Crystal record: YAg2AlH8 (I-4)

The starting structure is that of NaAlH4 (I4_1/a), with half of the Al replaced by Y and Na replaced by Ag in one ordered arrangement.

Method
We optimised the atoms and lattice with plane-wave PBEsol in GPAW, keeping the symmetry. We then ran the hybrid PBE0 (VASP) on the result. For comparison we relaxed it with the machine-learned potential PET-MAD-S 1.6.

Computing times, on virtual CPUs of a shared server
Method | k-points | One run
PBEsol (GPAW) | 6×6×6 | 1.7 min on 2 CPUs
PBE0 (VASP) | 3×3×3 | not given
PET-MAD-S 1.6 | n/a | under 1 s on 1 CPU
One run is the wall time to compute the 12-atom cell from scratch, at fixed geometry with those k-points, plus any analysis of its bands, orbitals and charges, which differs between methods.

A machine-learned potential finds that this structure, once disturbed, distorts and gains at least 19 meV per atom. The PBE0 k-mesh misses a band edge, which was reached by a step of 0.27 eV along the PBEsol bands. In PBEsol, the valence edge lies off the points of symmetry and was only roughly located, which at times puts the hole mass 10% or more off.

Structure
data_YAg2AlH8
_symmetry_space_group_name_H-M 'I-4'
_symmetry_Int_Tables_number 82
_cell_length_a 4.782
_cell_length_b 4.782
_cell_length_c 10.315
_cell_angle_alpha 90
_cell_angle_beta 90
_cell_angle_gamma 90
loop_
_atom_site_label
_atom_site_fract_x
_atom_site_fract_y
_atom_site_fract_z
H1 0.3718 0.2265 0.0794
H2 0.2685 0.3378 0.3495
Al1 0 0 0.5
Y1 0.5 0 0.25
Ag1 0 0.5 0.25
Ag2 0 0 0

Y has 8 H at 2.16 to 2.21 Å; Al has 4 H at 1.66 Å.

Properties
Band gap (eV): PBEsol gives 0.45, PBE0 gives 2.31
Formation energy (eV/atom): PBEsol gives −0.037, PET-MAD-S 1.6 gives −0.029
Volume per atom (Å³): PBEsol gives 9.83, PET-MAD-S 1.6 gives 10.41
Bulk modulus (GPa): PET-MAD-S 1.6 gives 52
Harmonic-mean electron mass (m_e): PBEsol gives 0.335
Harmonic-mean hole mass (m_e): PBEsol gives 0.80

In PBEsol the gap is indirect; the valence edge is mainly Ag d and H s.

Stability
At 0 K, PET-MAD-S 1.6 finds it unstable, with imaginary vibration in a supercell of 48 atoms (down to 110i cm⁻¹).